Computed properties of WMoSi2 (P21/m)

WMoSi2 was modelled from WTiSi2 (P21/m; itself made from TiSi by substitution) by replacing Ti by Mo.

Method
We optimised the atoms and lattice with plane-wave r2SCAN, keeping the symmetry. For comparison we relaxed it with the hybrid HSE06, PBEsol and the machine-learned potential PET-OMat-S.

Computing times, on virtual CPUs of a shared AMD EPYC server
Method | k-points | One run
r2SCAN | 8×10×7 | 86 s on 1 CPU
PBEsol | 8×10×7 | 57 s on 1 CPU
r2SCAN+SOC | 8×10×7 | 2.2 min on 2 CPUs
HSE06 | 7×8×6 | 71 s on 4 CPUs
HSE12s | 7×8×6 | 95 s on 4 CPUs
PET-OMat-S | n/a | under 1 s on 1 CPU
PBEsol+DMFT (w2dynamics) | 8×8×6 | not given
One run is the wall time to compute the 8-atom cell from scratch, at fixed geometry with those k-points, plus any analysis of its bands, orbitals and charges, which differs between methods. DMFT's k-points and times are for primitive cells, which can have fewer atoms, and one run covers its bands and all the iterations of its loop.

HSE06 tends to make a metal's bands too wide and its moments too large, so a GGA is often nearer to measurement. The density of states is a broadened average over interpolated bands, and can be 20% or more from the value at the Fermi level itself.

Properties
Property | r2SCAN | HSE06 | PBEsol | PET-OMat-S
Formation energy (eV/atom) | −0.207 | −0.246 | −0.294 | −0.210
Volume per atom (Å³) | 14.03 | 13.90 | 13.92 | 14.25
Bulk modulus (GPa) | n/a | n/a | 241 | 224
Density of states at E_F (states/eV per atom) | 0.12 | 0.05 | 0.15 | n/a
Shear modulus (GPa) | n/a | n/a | 135 | 123
Debye temperature from elasticity (K) | n/a | n/a | 506 | 485
Highest phonon at Γ (cm⁻¹) | n/a | n/a | 464 | 457

It has no band gap in r2SCAN, and the states at the Fermi level are mainly Mo d and W d. It has none in HSE06 or HSE12s either. Dynamical mean-field theory (PBEsol+DMFT in w2dynamics; U = 3.2 eV and J = 0.53 eV on Mo d) describes the paramagnet at 600 K. Such results depend on U and J. The paramagnet is a Fermi liquid. It has a mass enhancement of 1.0 and no large unscreened d moment.

Stability
At 0 K, r2SCAN finds no imaginary vibration in a supercell of 144 atoms.

Structure
data_WMoSi2
_symmetry_space_group_name_H-M 'P21/m'
_symmetry_Int_Tables_number 11
_cell_length_a 4.708
_cell_length_b 4.165
_cell_length_c 5.724
_cell_angle_alpha 90
_cell_angle_beta 90.1
_cell_angle_gamma 90
loop_
_atom_site_label
_atom_site_fract_x
_atom_site_fract_y
_atom_site_fract_z
Si1 0.1573 0.75 0.5489
Si2 0.3424 0.75 0.0469
Mo1 0.3507 0.25 0.3214
W1 0.1493 0.25 0.8214